Relaxed structures: Hf2ZrS4Se2

Sheets with different numbers of layers were taken from layered Hf2ZrS4Se2, stacked as in the bulk. Each sheet stands free in vacuum, and its atoms and in-plane lattice relaxed.

A sheet of Hf2ZrS4Se2 (C2/m), 1 layer, relaxed in PBE+D3(BJ) (GPAW):
9
Lattice="3.6674 0 0 -1.8337 9.5084 0 0 0 16.1925" pbc="T T F"
Se 1.834 4.24 6.479
S 0 1.048 6.645
S 0 7.386 6.664
Zr 1.834 0 8.096
Hf 0 3.136 8.095
Hf 1.834 6.373 8.098
S 1.834 2.122 9.528
S 1.834 8.461 9.548
Se 0 5.269 9.714

A sheet of Hf2ZrS4Se2 (C2/m), 2 layers, relaxed in PBE+D3(BJ) (GPAW):
18
Lattice="3.6607 0 0 -1.8303 9.4926 0 0 0 22.0735" pbc="T T F"
Se 1.83 4.224 6.459
S 0 1.047 6.639
S 0 7.391 6.637
Zr 1.83 0.006 8.098
Hf 0 3.131 8.086
Hf 1.83 6.366 8.061
S 1.83 2.125 9.531
S 1.83 8.441 9.536
Se 0 5.27 9.678
Se 0 7.458 12.396
S 0 1.11 12.542
S 1.83 4.287 12.538
Hf 1.83 0.104 13.987
Zr 0 3.229 13.975
Hf 1.83 6.362 14.013
S 1.83 2.188 15.435
S 0 5.336 15.436
Se 1.83 8.503 15.614
